Monoclinic Au3CuIn4 from first principles

This crystal was derived from Au3CuSn4 (P2/m; itself made from AuSn by substitution) by replacing Sn by In. Relaxed with PBEsol (VASP) in place of PBEsol (GPAW), this cell has proportions that differ by 2%, so its geometry is uncertain.

We optimised the atoms and lattice with plane-wave PBEsol in GPAW, keeping the symmetry. For comparison we relaxed it with the machine-learned potential PET-MAD-S 1.6.

Computing times, on virtual CPUs of a shared Intel Xeon server
Method | k-points | One run
PBEsol (GPAW) | 7×8×5 | 2 min on 6 CPUs
PET-MAD-S 1.6 | n/a | under 1 s on 1 CPU
One run is the wall time to compute the 8-atom cell from scratch, at fixed geometry with those k-points, plus any analysis of its bands, orbitals and charges, which differs between methods.

The density of states is a broadened average over interpolated bands, and can be 20% or more from the value at the Fermi level itself.

The crystal is monoclinic (P2/m). Its primitive cell in extended XYZ format, in Å:
8
Lattice="-0.0399 0 -5.4446 0 -4.1345 0 -7.4651 0 0.0076" pbc="T T T"
Cu -0.02 0 -2.722
In -6.263 -2.067 -1.454
In -5.125 0 -4.046
In -2.38 0 -1.391
In -1.242 -2.067 -3.983
Au 0 0 0
Au -3.752 -2.067 -2.719
Au -3.733 -2.067 0.004

At 0 K, PET-MAD-S 1.6 finds no imaginary vibration in a supercell of 32 atoms.

Property | PBEsol | PET-MAD-S 1.6
Formation energy (eV/atom) | −0.180 | −0.198
Volume per atom (Å³) | 21.01 | 21.21
Bulk modulus (GPa) | n/a | 66
Density of states at E_F (states/eV per atom) | 0.42 | n/a

It has no band gap in PBEsol.